Relaxed structures: ZnSnSeTe

In ZnSnSeTe, every Zn atom was replaced by Ge or Hg. Each began in the structure of ZnSnSeTe, and the atoms and the lattice relaxed within its symmetry.

ZnSnSeTe (P-6m2), unstable to distortion according to a learned potential, relaxed in rev-vdW-DF2 (VASP):
{"group": "P-6m2", "cell": {"a": 4.232, "c": 17.602}, "sites": [["Se", "2i", "2/3", "1/3", 0.1897], ["Sn", "2g", 0, 0, 0.1097], ["Te", "2h", "1/3", "2/3", 0.3673], ["Zn", "2i", "2/3", "1/3", 0.4066]]}

ZnSnSeTe (P-6m2), unstable to distortion according to a learned potential, relaxed in LDA (CP2K):
{"group": "P-6m2", "cell": {"a": 4.134, "c": 16.669}, "sites": [["Se", "2i", "2/3", "1/3", 0.1948], ["Sn", "2g", 0, 0, 0.1106], ["Te", "2h", "1/3", "2/3", 0.3685], ["Zn", "2i", "2/3", "1/3", 0.4157]]}

GeSnSeTe (P-6m2), unstable to distortion according to a learned potential, relaxed in rev-vdW-DF2 (VASP):
{"group": "P-6m2", "cell": {"a": 3.927, "c": 20.355}, "sites": [["Ge", "2i", "2/3", "1/3", 0.4092], ["Se", "2i", "2/3", "1/3", 0.1802], ["Sn", "2g", 0, 0, 0.1036], ["Te", "2h", "1/3", "2/3", 0.332]]}

GeSnSeTe (P-6m2), unstable to distortion according to a learned potential, relaxed in LDA (CP2K):
{"group": "P-6m2", "cell": {"a": 3.87, "c": 19.279}, "sites": [["Ge", "2i", "2/3", "1/3", 0.4144], ["Se", "2i", "2/3", "1/3", 0.1839], ["Sn", "2g", 0, 0, 0.1044], ["Te", "2h", "1/3", "2/3", 0.3344]]}

HgSnSeTe (P-6m2), unstable to distortion according to a learned potential, relaxed in rev-vdW-DF2 (VASP):
{"group": "P-6m2", "cell": {"a": 4.494, "c": 16.406}, "sites": [["Hg", "2i", "2/3", "1/3", 0.4073], ["Se", "2i", "2/3", "1/3", 0.1813], ["Sn", "2g", 0, 0, 0.1058], ["Te", "2h", "1/3", "2/3", 0.3523]]}
